Computed properties of In4GaB2P7 (Imm2)

In4GaB2P7 was derived from In4GaB2As7 (Imm2; itself made from InAs by substitution) by replacing As by P.

Structure relaxed by r2SCAN in the program VASP. Also run on that structure: the hybrid HSE06 (VASP). Relaxed separately: PBEsol (VASP).

Computing times, on virtual CPUs of a shared Intel Xeon server
Method | k-points | One run
r2SCAN (VASP) | 6×6×6 | 3.6 min on 6 CPUs
PBEsol (VASP) | 6×6×6 | 2.3 min on 6 CPUs
r2SCAN+rVV10 (VASP) | 6×6×6 | 14 min on 2 CPUs
TASK (VASP) | 6×6×6 | 42 min on 2 CPUs
HSEsol (VASP) | 3×3×3 | 4.8 min on 16 CPUs
HSE06 (VASP) | 3×3×3 | 5.1 min on 16 CPUs
One run is the wall time to compute the 14-atom cell from scratch, at fixed geometry with those k-points, plus any analysis of its bands, orbitals and charges, which differs between methods.

The formation energy's elemental references include orthorhombic P.

Property | Method and value
Band gap (eV) | r2SCAN gives 0.47, HSE06 gives 0.98, PBEsol gives 0.09
Formation energy (eV/atom) | r2SCAN gives −0.179, PBEsol gives −0.074
Volume per atom (Å³) | r2SCAN gives 20.25, PBEsol gives 19.92
Harmonic-mean electron mass (m_e) | r2SCAN gives 0.305
Harmonic-mean hole mass (m_e) | r2SCAN gives 0.36

In r2SCAN the gap is direct; the valence edge is mainly P p; the conduction edge is mainly B p, P s and B s. The tight-binding model GFN1-xTB has no result, as it failed a test of convergence.

At 0 K, the machine-learned potential MACE-MPA-0 finds no imaginary vibration in a supercell of 56 atoms.

The crystal is orthorhombic (Imm2). Its primitive cell in fractional coordinates:
a, b, c = 3.814, 5.455, 14.029 Å; α, β, γ = 78.79°, 97.81°, 90°
B 0.4399 0.7918 0.8799
B 0.5601 0.6717 0.1201
Ga 0 0.2412 0
P 0.3787 0.6588 0.7574
P 0.9377 0.9965 0.8755
P 0.5 0.517 0
P 0.0623 0.8719 0.1245
P 0.6213 0.4162 0.2426
P 0.2132 0.8289 0.4264
P 0.7868 0.2553 0.5736
In 0.8693 0.3756 0.7386
In 0.1307 0.1142 0.2614
In 0.7042 0.5513 0.4083
In 0.2958 0.9596 0.5917